Relaxed structures: MnPd4Al5

Films of MnPd4Al5 with (110) faces were cut to different thicknesses. Each has the bulk's composition, and bare surfaces. The in-plane lattice was held at the bulk's, and all atoms relaxed.

The (110) surface of MnPd4Al5 (P4/mmm), 4.3 Å film, spin-polarized, relaxed in r2SCAN:
20
Lattice="15.6493 0 0 0 4.2615 0 0 0 15.1265" pbc="T T F"
Pd 3.333 2.131 6.436
Pd 12.316 2.131 6.436
Al 4.815 0 6.522
Al 7.825 0 6.511
Al 10.835 0 6.522
Pd 6.331 2.131 6.495
Pd 9.318 2.131 6.495
Al 1.872 0 6.6
Al 13.777 0 6.6
Mn 0 2.131 6.615
Mn 0 0 8.511
Al 1.872 2.131 8.527
Al 13.777 2.131 8.527
Pd 6.331 0 8.631
Pd 9.318 0 8.631
Al 4.815 2.131 8.605
Al 7.825 2.131 8.615
Al 10.835 2.131 8.605
Pd 3.333 0 8.69
Pd 12.316 0 8.69

The (110) surface of MnPd4Al5 (P4/mmm), 4.3 Å film, spin-polarized, relaxed in PBEsol:
20
Lattice="15.1227 0 0 0 4.2523 0 0 0 15.1265" pbc="T T F"
Al 1.661 0 6.517
Al 4.605 0 6.469
Al 7.561 0 6.457
Al 10.517 0 6.469
Al 13.462 0 6.517
Pd 3.142 2.126 6.476
Pd 6.095 2.126 6.508
Pd 9.027 2.126 6.508
Pd 11.981 2.126 6.476
Mn 0 2.126 6.693
Mn 0 0 8.434
Pd 6.095 0 8.619
Pd 9.027 0 8.619
Al 1.661 2.126 8.61
Al 13.462 2.126 8.61
Pd 3.142 0 8.65
Pd 11.981 0 8.65
Al 4.605 2.126 8.657
Al 7.561 2.126 8.67
Al 10.517 2.126 8.657

The (110) surface of MnPd4Al5 (P4/mmm), 6.4 Å film, spin-polarized, relaxed in r2SCAN:
30
Lattice="15.6493 0 0 0 4.2615 0 0 0 17.2529" pbc="T T F"
Al 4.816 0 6.354
Al 7.825 0 6.373
Al 10.834 0 6.354
Al 1.788 0 6.572
Al 13.861 0 6.572
Pd 3.33 2.131 6.563
Pd 6.335 2.131 6.554
Pd 9.314 2.131 6.554
Pd 12.319 2.131 6.563
Mn 0 2.131 6.676
Mn 0 0 8.626
Pd 3.363 0 8.626
Pd 6.331 0 8.626
Pd 9.318 0 8.626
Pd 12.286 0 8.626
Al 1.817 2.131 8.626
Al 4.833 2.131 8.626
Al 7.825 2.131 8.626
Al 10.816 2.131 8.626
Al 13.833 2.131 8.626
Mn 0 2.131 10.577
Al 1.788 0 10.681
Al 13.861 0 10.681
Pd 3.33 2.131 10.69
Pd 6.335 2.131 10.698
Pd 9.314 2.131 10.698
Pd 12.319 2.131 10.69
Al 4.816 0 10.899
Al 7.825 0 10.88
Al 10.834 0 10.899

The (110) surface of MnPd4Al5 (P4/mmm), 6.4 Å film, spin-polarized, relaxed in PBEsol:
30
Lattice="15.1227 0 0 0 4.2523 0 0 0 17.2529" pbc="T T F"
Al 4.54 0 6.385
Al 7.561 0 6.397
Al 10.583 0 6.385
Al 1.505 0 6.466
Al 13.618 0 6.466
Pd 3.04 2.126 6.554
Pd 6.054 2.126 6.578
Pd 9.069 2.126 6.578
Pd 12.083 2.126 6.554
Mn 0 2.126 6.704
Mn 0 0 8.626
Pd 3.063 0 8.626
Pd 6.047 0 8.626
Pd 9.076 0 8.626
Pd 12.06 0 8.626
Al 1.575 2.126 8.626
Al 4.548 2.126 8.626
Al 7.561 2.126 8.626
Al 10.575 2.126 8.626
Al 13.548 2.126 8.626
Mn 0 2.126 10.549
Pd 3.04 2.126 10.698
Pd 6.054 2.126 10.675
Pd 9.069 2.126 10.675
Pd 12.083 2.126 10.698
Al 1.505 0 10.787
Al 13.618 0 10.787
Al 4.54 0 10.868
Al 7.561 0 10.856
Al 10.583 0 10.868

The (110) surface of MnPd4Al5 (P4/mmm), 8.5 Å film, spin-polarized, relaxed in r2SCAN:
40
Lattice="15.6493 0 0 0 4.2615 0 0 0 19.3794" pbc="T T F"
Al 4.76 0 6.418
Al 7.825 0 6.418
Al 10.889 0 6.418
Al 1.711 0 6.547
Al 13.938 0 6.547
Pd 6.295 2.131 6.533
Pd 9.354 2.131 6.533
Mn 0 2.131 6.636
Pd 3.22 2.131 6.562
Pd 12.429 2.131 6.562
Al 4.78 2.131 8.549
Al 10.869 2.131 8.549
Al 1.697 2.131 8.619
Al 7.825 2.131 8.551
Al 13.953 2.131 8.619
Mn 0 0 8.66
Pd 3.262 0 8.69
Pd 6.301 0 8.681
Pd 9.348 0 8.681
Pd 12.388 0 8.69
Mn 0 2.131 10.719
Pd 3.262 2.131 10.689
Pd 6.301 2.131 10.699
Pd 9.348 2.131 10.699
Pd 12.388 2.131 10.689
Al 1.697 0 10.761
Al 4.78 0 10.831
Al 7.825 0 10.828
Al 10.869 0 10.831
Al 13.953 0 10.761
Mn 0 0 12.744
Pd 3.22 0 12.818
Pd 6.295 0 12.846
Pd 9.354 0 12.846
Pd 12.429 0 12.818
Al 1.711 2.131 12.832
Al 13.938 2.131 12.832
Al 4.76 2.131 12.961
Al 7.825 2.131 12.961
Al 10.889 2.131 12.961
